Relaxed structures: CoCu

In CoCu, every Co atom was replaced by Al or Rh. Each began in the structure of CoCu, and the atoms and the lattice relaxed within its symmetry.

CoCu (P63/mmc), spin-polarized, relaxed in PBE (VASP):
{"group": "P6_3/mmc", "cell": {"a": 2.493, "c": 8.509}, "sites": [["Co", "2c", "1/3", "2/3", 0.25], ["Cu", "2a", 0, 0, 0]]}

AlCu (P63/mmc), relaxed in PBE (VASP):
{"group": "P6_3/mmc", "cell": {"a": 2.784, "c": 8.176}, "sites": [["Al", "2c", "1/3", "2/3", 0.25], ["Cu", "2a", 0, 0, 0]]}

RhCu (P63/mmc), spin-polarized, relaxed in PBE (VASP) (doubtful):
{"group": "P6_3/mmc", "cell": {"a": 2.669, "c": 8.611}, "sites": [["Cu", "2a", 0, 0, 0], ["Rh", "2c", "1/3", "2/3", 0.25]]}

RhCu (P63/mmc), held on the lattice of CoCu, spin-polarized, relaxed in PBE (VASP):
{"group": "P6_3/mmc", "cell": {"a": 2.493, "c": 8.509}, "sites": [["Cu", "2a", 0, 0, 0], ["Rh", "2c", "1/3", "2/3", 0.25]]}
